Crystal record: LuCoC2 (P4/nmm)

LuCoC2 was modelled from ScNiC2 (P4/nmm) by replacing Sc by Lu, then replacing Ni by Co.

How was it computed?
We optimised the atoms and lattice with plane-wave r2SCAN in our DFT code, keeping the symmetry. For comparison we relaxed it with PBEsol (our DFT code) and the machine-learned potential PET-OMat-S.

Computing times, on virtual CPUs of a shared AMD EPYC server
Method | k-points | One run
r2SCAN (our DFT code) | 12×12×6 | 74 s on 1 CPU
PBEsol (our DFT code) | 12×12×6 | 49 s on 1 CPU
mBEEF (VASP) | 12×12×6 | not given
r2SCAN+rVV10 (our DFT code) | 12×12×6 | 49 s on 1 CPU
PET-OMat-S | n/a | under 1 s on 1 CPU
PBEsol+DMFT (w2dynamics) | 14×14×6 | not given
One run is the wall time to compute the 8-atom cell from scratch, at fixed geometry with those k-points, plus any analysis of its bands, orbitals and charges, which differs between methods. DMFT's k-points and times are for primitive cells, which can have fewer atoms, and one run covers its bands and all the iterations of its loop.

The properties listed below are for a state with no moment on Co. The formation energy's elemental references include diamond-cubic C. The density of states is a broadened average over interpolated bands, and can be 20% or more from the value at the Fermi level itself.

Where are the atoms?
{"space_group": "P4/nmm (No. 129, origin choice 1)", "abc_angstrom": [3.429, 3.429, 7.254], "angles": [90, 90, 90], "sites": [["C", "2c", 0, 0.5, 0.3418], ["C", "2c", 0, 0.5, 0.1454], ["Lu", "2c", 0.5, 0, 0.3383], ["Co", "2a", 0, 0, 0]]}

What does the calculation predict?
Property | r2SCAN | PBEsol | PET-OMat-S
Formation energy (eV/atom) | −0.383 | −0.385 | −0.373
Volume per atom (Å³) | 10.66 | 10.47 | 10.89
Bulk modulus (GPa) | 208 | 211 | 185
Density of states at E_F (states/eV per atom) | 0.17 | 0.20 | n/a
Shear modulus (GPa) | 114 | 113 | 99
Debye temperature from elasticity (K) | 508 | 504 | 475
Highest phonon at Γ (cm⁻¹) | n/a | 1156 | 1166

It has no band gap in r2SCAN. Dynamical mean-field theory (PBEsol+DMFT in w2dynamics; U = 7.3 eV and J = 0.88 eV on Co d; no 4f states) describes the paramagnet at 600 K. Such results depend on U and J. The paramagnet is a Fermi liquid. It has a mass enhancement of 1.2 and no large unscreened d moment.

What has been measured?
A sample of this composition has been made, with a cell that fits Amm2 (Steiner et al., 2018).

What is known of its stability?
At 0 K, PBEsol finds no imaginary vibration at the zone centre.